Computed properties of Nb4Se2Te5S (Cm)

This crystal was modelled from Mo2SeTe3 (Pm) by replacing Mo by Nb, then replacing 16.7% of the Te by S in an ordered pattern.

Method
Structure relaxed by r2SCAN+D3(BJ) in the program VASP. Relaxed separately: rev-vdW-DF2 (Quantum ESPRESSO).

Computing times, on virtual CPUs of a shared Intel Xeon server
Method | k-points | One run
r2SCAN+D3(BJ) (VASP) | 5×5×5 | not given
r2SCAN+D3(BJ) (GPAW) | 5×5×5 | 5 min on 8 CPUs
rev-vdW-DF2 (Quantum ESPRESSO) | 5×5×5 | not given
One run is the wall time to compute the 12-atom cell from scratch, at fixed geometry with those k-points, plus any analysis of its bands, orbitals and charges, which differs between methods.

The formation energy's elemental references include the S8 molecule. The density of states is a broadened average over interpolated bands, and can be 20% or more from the value at the Fermi level itself.

Structure
The crystal is monoclinic (Cm). Its primitive cell in POSCAR format:
Nb4Se2Te5S
1.0
0 6.9832 0
0.1108 -3.4916 -6.3574
-6.6222 3.4916 -0.0515
Se Nb S Te
2 4 1 5
Direct
0.5722 0.7377 0.0908
0.0747 0.7377 0.0908
0.0077 0.0106 0.9952
0.5114 0.0096 0.9868
0.0693 0.0242 0.3693
0.5857 0.0242 0.3693
0.0026 0.2741 0.2689
0.5313 0.3306 0.2681
0.0836 0.7764 0.6092
0.58 0.77 0.6099
0.0047 0.2598 0.7503
0.5048 0.2598 0.7503

Properties
Method | Formation energy (eV/atom) | Volume per atom (Å³) | Density of states within 0.4 eV of E_F (states/eV per atom)
r2SCAN+D3(BJ) | −0.709 | 24.50 | 0.63
rev-vdW-DF2 | −0.625 | 24.54 | 0.69

It has no band gap in r2SCAN+D3(BJ), and the states at the Fermi level are mainly Nb d and Te p.